Relaxed structures: YSi

In YSi, one Si atom in 16 was replaced by Ge or Sn. All runs used one cell of 32 atoms, in which the atoms and the lattice relaxed.

YSi (Cmcm), relaxed in r2SCAN+D3(BJ):
{"group": "Cmcm", "cell": {"a": 4.267, "b": 10.506, "c": 3.82}, "sites": [["Si", "4c", 0, 0.4243, 0.25], ["Y", "4c", 0, 0.1405, 0.25]]}

Ge substituting for Si in YSi (Cmcm), 1 in 16, relaxed in r2SCAN:
{"group": "Fmm2", "cell": {"a": 8.578, "b": 15.382, "c": 21.142}, "sites": [["Ge", "4a", 0, 0, 0.3528], ["Si", "4a", 0, 0, 0.8505], ["Si", "8b", 0.25, 0.25, 0.1003], ["Si", "8c", 0, 0.1248, 0.7747], ["Si", "8c", 0, 0.1266, 0.2734], ["Si", "8c", 0, 0.2499, 0.35], ["Si", "8d", 0.25, 0, 0.1004], ["Si", "16e", 0.25, 0.125, 0.0246], ["Y", "4a", 0, 0, 0.4935], ["Y", "4a", 0, 0, 0.9924], ["Y", "8b", 0.25, 0.25, 0.2421], ["Y", "8c", 0, 0.125, 0.1325], ["Y", "8c", 0, 0.125, 0.6327], ["Y", "8c", 0, 0.25, 0.9923], ["Y", "8d", 0.2497, 0, 0.2424], ["Y", "16e", 0.2489, 0.1257, 0.8827]]}

Ge substituting for Si in YSi (Cmcm), 1 in 16, relaxed in PBEsol:
{"group": "Fmm2", "cell": {"a": 8.478, "b": 15.237, "c": 20.93}, "sites": [["Ge", "4a", 0, 0, 0.3529], ["Si", "4a", 0, 0, 0.8507], ["Si", "8b", 0.25, 0.25, 0.1005], ["Si", "8c", 0, 0.1249, 0.7744], ["Si", "8c", 0, 0.1264, 0.2732], ["Si", "8c", 0, 0.2498, 0.3503], ["Si", "8d", 0.25, 0, 0.1007], ["Si", "16e", 0.25, 0.125, 0.0243], ["Y", "4a", 0, 0, 0.4935], ["Y", "4a", 0, 0, 0.9924], ["Y", "8b", 0.25, 0.25, 0.2421], ["Y", "8c", 0, 0.125, 0.1325], ["Y", "8c", 0, 0.125, 0.6327], ["Y", "8c", 0, 0.25, 0.4923], ["Y", "8d", 0.2499, 0, 0.2423], ["Y", "16e", 0.2489, 0.1257, 0.8827]]}

Ge substituting for Si in YSi (Cmcm), 1 in 16, relaxed in r2SCAN+D3(BJ):
{"group": "Fmm2", "cell": {"a": 8.535, "b": 15.306, "c": 21.03}, "sites": [["Ge", "4a", 0, 0, 0.3528], ["Si", "4a", 0, 0, 0.8505], ["Si", "8b", 0.25, 0.25, 0.1003], ["Si", "8c", 0, 0.1248, 0.7747], ["Si", "8c", 0, 0.1266, 0.2734], ["Si", "8c", 0, 0.2499, 0.3501], ["Si", "8d", 0.25, 0, 0.1004], ["Si", "16e", 0.25, 0.125, 0.0246], ["Y", "4a", 0, 0, 0.4934], ["Y", "4a", 0, 0, 0.9923], ["Y", "8b", 0.25, 0.25, 0.242], ["Y", "8c", 0, 0.1249, 0.1326], ["Y", "8c", 0, 0.125, 0.6328], ["Y", "8c", 0, 0.25, 0.9922], ["Y", "8d", 0.2498, 0, 0.2422], ["Y", "16e", 0.249, 0.1257, 0.8828]]}

Sn substituting for Si in YSi (Cmcm), 1 in 16, relaxed in r2SCAN:
{"group": "Fmm2", "cell": {"a": 8.612, "b": 15.461, "c": 21.244}, "sites": [["Si", "4a", 0, 0, 0.8506], ["Si", "8b", 0.25, 0.25, 0.1003], ["Si", "8c", 0, 0.1247, 0.7748], ["Si", "8c", 0, 0.1292, 0.2704], ["Si", "8c", 0, 0.2483, 0.3487], ["Si", "8d", 0.2491, 0, 0.1006], ["Si", "16e", 0.2492, 0.1252, 0.0249], ["Sn", "4a", 0, 0, 0.3557], ["Y", "4a", 0, 0, 0.4976], ["Y", "4a", 0, 0, 0.9927], ["Y", "8b", 0.25, 0.25, 0.2413], ["Y", "8c", 0, 0.1248, 0.633], ["Y", "8c", 0, 0.1251, 0.1319], ["Y", "8c", 0, 0.2491, 0.4924], ["Y", "8d", 0.2489, 0, 0.7421], ["Y", "16e", 0.2423, 0.129, 0.8832]]}

Sn substituting for Si in YSi (Cmcm), 1 in 16, relaxed in PBEsol:
{"group": "Fmm2", "cell": {"a": 8.511, "b": 15.314, "c": 21.029}, "sites": [["Si", "4a", 0, 0, 0.8508], ["Si", "8b", 0.25, 0.25, 0.1006], ["Si", "8c", 0, 0.1249, 0.7746], ["Si", "8c", 0, 0.1289, 0.2702], ["Si", "8c", 0, 0.248, 0.3491], ["Si", "8d", 0.249, 0, 0.1009], ["Si", "16e", 0.2492, 0.1252, 0.0246], ["Sn", "4a", 0, 0, 0.3558], ["Y", "4a", 0, 0, 0.4977], ["Y", "4a", 0, 0, 0.9927], ["Y", "8b", 0.25, 0.25, 0.2414], ["Y", "8c", 0, 0.125, 0.633], ["Y", "8c", 0, 0.1252, 0.1318], ["Y", "8c", 0, 0.249, 0.4924], ["Y", "8d", 0.2489, 0, 0.742], ["Y", "16e", 0.2422, 0.129, 0.8832]]}

Sn substituting for Si in YSi (Cmcm), 1 in 16, relaxed in r2SCAN+D3(BJ):
{"group": "Fmm2", "cell": {"a": 8.568, "b": 15.385, "c": 21.132}, "sites": [["Si", "4a", 0, 0, 0.6494], ["Si", "8b", 0.25, 0.25, 0.3996], ["Si", "8c", 0, 0.1248, 0.7252], ["Si", "8c", 0, 0.1292, 0.2296], ["Si", "8c", 0, 0.2483, 0.1512], ["Si", "8d", 0.249, 0, 0.3994], ["Si", "16e", 0.2492, 0.1252, 0.4751], ["Sn", "4a", 0, 0, 0.1444], ["Y", "4a", 0, 0, 0.0025], ["Y", "4a", 0, 0, 0.5075], ["Y", "8b", 0.25, 0.25, 0.2588], ["Y", "8c", 0, 0.1249, 0.8669], ["Y", "8c", 0, 0.1251, 0.368], ["Y", "8c", 0, 0.2491, 0.0077], ["Y", "8d", 0.2489, 0, 0.7581], ["Y", "16e", 0.2424, 0.1289, 0.6167]]}
